Computed properties of Ti4Mn3Fe (I4/mmm)

Ti4Mn3Fe was modelled from Ti4Mn3Fe (P4/mmm) by rearranging the Mn and Fe atoms into a pattern of space group I4/mmm.

Method
r2SCAN: meta-GGA DFT (VASP), gave the structure
PBEsol: plane-wave DFT (VASP), relaxed for itself
MACE-MPA-0: machine-learned potential, relaxed for itself

Computing times, on virtual CPUs of a shared AMD EPYC server
Method | k-points | One run
r2SCAN (VASP) | 7×7×7 | 3.1 min on 16 CPUs
PBEsol (VASP) | 7×7×7 | 1.8 min on 16 CPUs
mBEEF (VASP) | 7×7×7 | 5.7 min on 8 CPUs
SCAN (VASP) | 7×7×7 | 9.5 min on 4 CPUs
MACE-MPA-0 | n/a | under 1 s on 1 CPU
One run is the wall time to compute the 16-atom cell from scratch, at fixed geometry with those k-points, plus any analysis of its bands, orbitals and charges, which differs between methods.

The properties listed below are for a state with no moment on Fe or Mn. The formation energy's elemental references include antiferromagnetic fcc Mn. The density of states is a broadened average over interpolated bands, and can be 20% or more from the value at the Fermi level itself. The k-mesh alone can make changes of about 3% in the density of states, so its trend here is hardly resolved.

Structure
Tetragonal, I4/mmm (No. 139), with a = 4.184 Å, c = 23.639 Å
Ti 8g (0, 1/2, 0.1873), 8g (0, 1/2, 0.0626)
Mn 4e (0, 0, 0.2506), 4e (0, 0, 0.3752), 2b (0, 0, 1/2), 2a (0, 0, 0)
Fe 4e (0, 0, 0.1251)

Stability
At 0 K, MACE-MPA-0 finds no imaginary vibration in a supercell of 64 atoms.

Properties
Method | Formation energy (eV/atom) | Volume per atom (Å³) | Bulk modulus (GPa) | Density of states within 0.4 eV of E_F (states/eV per atom)
r2SCAN | −0.097 | 12.93 | n/a | 1.08
PBEsol | −0.340 | 12.59 | n/a | 1.06
MACE-MPA-0 | −0.337 | 13.10 | 179 | n/a

It has no band gap in r2SCAN, and the states at the Fermi level are mainly Mn d.